Computed properties of LaPtZn (P-6m2)

This crystal was modelled from LaIrZn (P-6m2) by replacing Ir by Pt.

Method
The geometry is from r2SCAN (our DFT code, 500 eV cutoff) under symmetry constraints. Values from PBEsol (our DFT code) follow a separate relaxation.

Computing times, on virtual CPUs of a shared AMD EPYC server
Method | k-points | One run
r2SCAN (our DFT code) | 10×10×9 | 23 s on 1 CPU
r2SCAN (VASP) | 10×10×9 | not given
PBEsol (our DFT code) | 10×10×9 | 16 s on 1 CPU
LAK (VASP) | 10×10×9 | not given
OFR2 (VASP) | 10×10×9 | not given
HSE06 (our DFT code) | 8×8×7 | 43 s on 2 CPUs
RPA@r2SCAN (VASP) | n/a | not given
One run is the wall time to compute the 3-atom cell from scratch, at fixed geometry with those k-points, plus any analysis of its bands, orbitals and charges, which differs between methods. The RPA's time for a cell covers about twenty starts of its program, on the primitive cell and several k-meshes, which count as one run.

The plasma energy is the unscreened one, from the bands' slopes on the Fermi surface, which was sampled on a fine grid of its own, and not on the k-mesh. It is not the plasmon's energy, which is shifted by transitions between bands. Among metals that have been measured, Drude fits to optical data mostly come within 10% of such values for simple and noble metals. They are up to about 40% lower for transition metals and their compounds, and lower still for strongly correlated ones. The mean over directions is a root mean square. Spin-orbit coupling can matter with Pt: in tests on metals with 5d elements, it lowered the plasma energy by 5% typically and 17% at most. The product ρλ of resistivity and mean free path follows from the Fermi surface alone, which was sampled on a fine grid of its own, and not on the k-mesh. It assumes one mean free path λ for all electrons, and gives neither ρ nor λ by itself. The smaller it is, the less resistivity a thin film's or wire's surfaces add. As a guide to real films it is rough: among metals that have been measured, fits to resistivity against thickness match it for some, and are larger for most, at times tenfold. The mean over directions is a harmonic one. Spin-orbit coupling can matter with Pt: in tests on W and Pt, it raised ρλ by 10 to 25%.

Structure
The crystal is hexagonal, P-6m2 (No. 187), with a = 4.425 Å, c = 3.976 Å. Its sites are Zn 1f (2/3, 1/3, 1/2); La 1a (0, 0, 0); Pt 1d (1/3, 2/3, 1/2).

Stability
At 0 K, PBEsol finds no imaginary vibration in a supercell of 144 atoms, though the machine-learned potential PET-OMAD-S finds it unstable, with imaginary vibration in a supercell of 48 atoms (down to 39i cm⁻¹). The RPA's numerical error is about 5 meV per atom in a crystal with a clear gap and 15 in one without, or at times three times that, so it doesn't resolve smaller differences. In RPA@r2SCAN (VASP), at the r2SCAN geometry, this crystal's formation energy from the elements is −0.836 eV/atom.

Properties
Method | Formation energy (eV/atom) | Volume per atom (Å³) | Drude plasma energy (mean over directions), in eV | Resistivity times mean free path, ρλ (mean over directions), in 10⁻¹⁶ Ω m²
r2SCAN | −0.941 | 22.48 | 4.66 | 13.3
PBEsol | −0.812 | 21.65 | 4.62 | 13.1

It has no band gap in r2SCAN. It has none in HSE06 either.